Crystal record: Ca4Zn (I4/mmm)

Ca4Zn was derived from Sr4Zn (I4/mmm) by replacing Sr by Ca.

The geometry is from PBEsol (our DFT code, 420 eV cutoff) under symmetry constraints. Single-point runs followed with MS-PBEl (VASP). Values from the hybrid HSE06 (our DFT code) and the machine-learned potential PET-OMAD-S follow a separate relaxation.

Computing times, on virtual CPUs of a shared AMD EPYC server
Method | k-points | One run
PBEsol (our DFT code) | 9×9×9 | 30 s on 1 CPU
MS-PBEl (VASP) | 9×9×9 | not given
r2SCAN (our DFT code) | 9×9×9 | 35 s on 1 CPU
HSE06 (our DFT code) | 7×7×7 | 31 s on 6 CPUs
PET-OMAD-S | n/a | under 1 s on 1 CPU
One run is the wall time to compute the 5-atom cell from scratch, at fixed geometry with those k-points, plus any analysis of its bands, orbitals and charges, which differs between methods.

HSE06 tends to make a metal's bands too wide and its moments too large, so a GGA is often nearer to measurement. MS-PBEl is a meta-GGA “made simple”, meant for molecules on metals. The density of states is a broadened average over interpolated bands, and can be 20% or more from the value at the Fermi level itself.

Formation energy (eV/atom): PBEsol gives −0.084, HSE06 gives −0.069, PET-OMAD-S gives −0.089
Volume per atom (Å³): PBEsol gives 33.50, HSE06 gives 36.33, PET-OMAD-S gives 33.55
Bulk modulus (GPa): PBEsol gives 23, HSE06 gives 20, PET-OMAD-S gives 22
Density of states at E_F (states/eV per atom): PBEsol gives 1.03, HSE06 gives 0.86, MS-PBEl gives 0.90
Shear modulus (GPa): PBEsol gives 14, HSE06 gives 16, PET-OMAD-S gives 14
Debye temperature from elasticity (K): PBEsol gives 257, HSE06 gives 276, PET-OMAD-S gives 252
Highest phonon at Γ (cm⁻¹): PBEsol gives 178, HSE06 gives 174, PET-OMAD-S gives 172

It has no band gap in PBEsol, and the states at the Fermi level are mainly Ca d and Ca p. It has none in HSE06 either.

At 0 K, PBEsol finds no imaginary vibration at the zone centre.

The crystal is tetragonal, I4/mmm (No. 139), with a = 3.717 Å, c = 24.240 Å. Its sites are Zn 2a (0, 0, 0); Ca 4e (0, 0, 0.1908), 4e (0, 0, 0.4289).